Mg9InGa2 (P4/mmm)

The starting structure is a calculated one from the Alexandria database (agm005867338).

r2SCAN: meta-GGA DFT (our DFT code), gave the structure
PBEsol: plane-wave DFT (our DFT code), relaxed for itself
PET-MAD-S 1.6: machine-learned potential, relaxed for itself
HSE06: hybrid DFT (our DFT code), relaxed for itself

Computing times, on virtual CPUs of a shared AMD EPYC server
Method | k-points | One run
r2SCAN (our DFT code) | 7×7×2 | 41 s on 1 CPU
r2SCAN (VASP) | 7×7×2 | not given
PBEsol (our DFT code) | 7×7×2 | 25 s on 1 CPU
HLE17 (VASP) | 7×7×2 | not given
r2SCAN (our DFT code, second run) | 7×7×2 | 28 s on 1 CPU
HSE06 (our DFT code) | 7×7×2 | 60 s on 4 CPUs
HSE03 (our DFT code) | 7×7×2 | 75 s on 4 CPUs
PET-MAD-S 1.6 | n/a | under 1 s on 1 CPU
One run is the wall time to compute the 12-atom cell from scratch, at fixed geometry with those k-points, plus any analysis of its bands, orbitals and charges, which differs between methods.

HSE06 tends to make a metal's bands too wide and its moments too large, so a GGA is often nearer to measurement. The density of states is a broadened average over interpolated bands, and can be 20% or more from the value at the Fermi level itself. The k-mesh alone can make changes of about 3% in the density of states, so its trend here is hardly resolved.

data_Mg9InGa2
_symmetry_space_group_name_H-M 'P4/mmm'
_symmetry_Int_Tables_number 123
_cell_length_a 4.359
_cell_length_b 4.359
_cell_length_c 13.14
_cell_angle_alpha 90
_cell_angle_beta 90
_cell_angle_gamma 90
loop_
_atom_site_label
_atom_site_fract_x
_atom_site_fract_y
_atom_site_fract_z
Mg1 0 0 0
Mg2 0 0.5 0.5
Mg3 0 0 0.3374
Mg4 0 0.5 0.175
Ga1 0.5 0.5 0.3364
In1 0.5 0.5 0

Property | r2SCAN | PBEsol | PET-MAD-S 1.6 | HSE06
Formation energy (eV/atom) | −0.084 | −0.085 | −0.099 | −0.078
Bulk modulus (GPa) | n/a | 44 | 42 | 43
Density of states within 0.4 eV of E_F (states/eV per atom) | 0.37 | 0.39 | n/a | 0.35

At 0 K, PBEsol finds no imaginary vibration at the zone centre.